Relaxed structures: Cs2NaBiI6

The Na and Bi atoms of Cs2NaBiI6 were arranged in different patterns on the sites that they share. All patterns used one cell of 20 atoms with 4 of these sites, and the atoms and the lattice relaxed.

Cs2NaBiI6 (I4/mmm), relaxed in r2SCAN (VASP):
{"group": "I4/mmm", "cell": {"a": 8.757, "c": 12.34}, "sites": [["Bi", "2a", 0, 0, 0], ["Cs", "4d", 0, 0.5, 0.25], ["I", "4e", 0, 0, 0.2483], ["I", "8h", 0.2475, 0.2475, 0], ["Na", "2b", 0, 0, 0.5]]}

Cs2NaBiI6 (I4/mmm), relaxed in PBE (VASP):
{"group": "I4/mmm", "cell": {"a": 8.875, "c": 12.486}, "sites": [["Bi", "2a", 0, 0, 0], ["Cs", "4d", 0, 0.5, 0.25], ["I", "4e", 0, 0, 0.2472], ["I", "8h", 0.2461, 0.2461, 0], ["Na", "2b", 0, 0, 0.5]]}

Cs2NaBiI6 (I4/mmm), relaxed in PBE+D3 (CP2K):
{"group": "I4/mmm", "cell": {"a": 8.773, "c": 12.352}, "sites": [["Bi", "2a", 0, 0, 0], ["Cs", "4d", 0, 0.5, 0.25], ["I", "4e", 0, 0, 0.249], ["I", "8h", 0.2481, 0.2481, 0], ["Na", "2b", 0, 0, 0.5]]}

Cs2NaBiI6 (P4/mmm), P4/mmm order with 67% unlike pairs, relaxed in r2SCAN (VASP):
{"group": "P4/mmm", "cell": {"a": 8.79, "c": 6.173}, "sites": [["Bi", "1c", 0.5, 0.5, 0], ["Cs", "2e", 0, 0.5, 0.5], ["I", "1b", 0, 0, 0.5], ["I", "1d", 0.5, 0.5, 0.5], ["I", "4j", 0.2555, 0.2555, 0], ["Na", "1a", 0, 0, 0]]}

Cs2NaBiI6 (P4/mmm), P4/mmm order with 67% unlike pairs, relaxed in PBE (VASP):
{"group": "P4/mmm", "cell": {"a": 8.928, "c": 6.23}, "sites": [["Bi", "1c", 0.5, 0.5, 0], ["Cs", "2e", 0, 0.5, 0.5], ["I", "1b", 0, 0, 0.5], ["I", "1d", 0.5, 0.5, 0.5], ["I", "4j", 0.2575, 0.2575, 0], ["Na", "1a", 0, 0, 0]]}

Cs2NaBiI6 (P4/mmm), P4/mmm order with 67% unlike pairs, relaxed in PBE+D3 (CP2K):
{"group": "P4/mmm", "cell": {"a": 8.798, "c": 6.193}, "sites": [["Bi", "1c", 0.5, 0.5, 0], ["Cs", "2e", 0, 0.5, 0.5], ["I", "1b", 0, 0, 0.5], ["I", "1d", 0.5, 0.5, 0.5], ["I", "4j", 0.2546, 0.2546, 0], ["Na", "1a", 0, 0, 0]]}

Cs2NaBiI6 (P4/mmm), P4/mmm order with 33% unlike pairs, relaxed in r2SCAN (VASP):
{"group": "P4/mmm", "cell": {"a": 6.202, "c": 12.646}, "sites": [["Bi", "1a", 0, 0, 0], ["Cs", "2h", 0.5, 0.5, 0.3045], ["I", "2e", 0, 0.5, 0.5], ["I", "2f", 0, 0.5, 0], ["I", "2g", 0, 0, 0.2389], ["Na", "1b", 0, 0, 0.5]]}

Cs2NaBiI6 (P4/mmm), P4/mmm order with 33% unlike pairs, relaxed in PBE (VASP):
{"group": "P4/mmm", "cell": {"a": 6.264, "c": 12.919}, "sites": [["Bi", "1a", 0, 0, 0], ["Cs", "2h", 0.5, 0.5, 0.3088], ["I", "2e", 0, 0.5, 0.5], ["I", "2f", 0, 0.5, 0], ["I", "2g", 0, 0, 0.2355], ["Na", "1b", 0, 0, 0.5]]}

Cs2NaBiI6 (P4/mmm), P4/mmm order with 33% unlike pairs, relaxed in PBE+D3 (CP2K):
{"group": "P4/mmm", "cell": {"a": 6.209, "c": 12.472}, "sites": [["Bi", "1a", 0, 0, 0], ["Cs", "2h", 0.5, 0.5, 0.275], ["I", "2e", 0, 0.5, 0.5], ["I", "2f", 0, 0.5, 0], ["I", "2g", 0, 0, 0.2429], ["Na", "1b", 0, 0, 0.5]]}
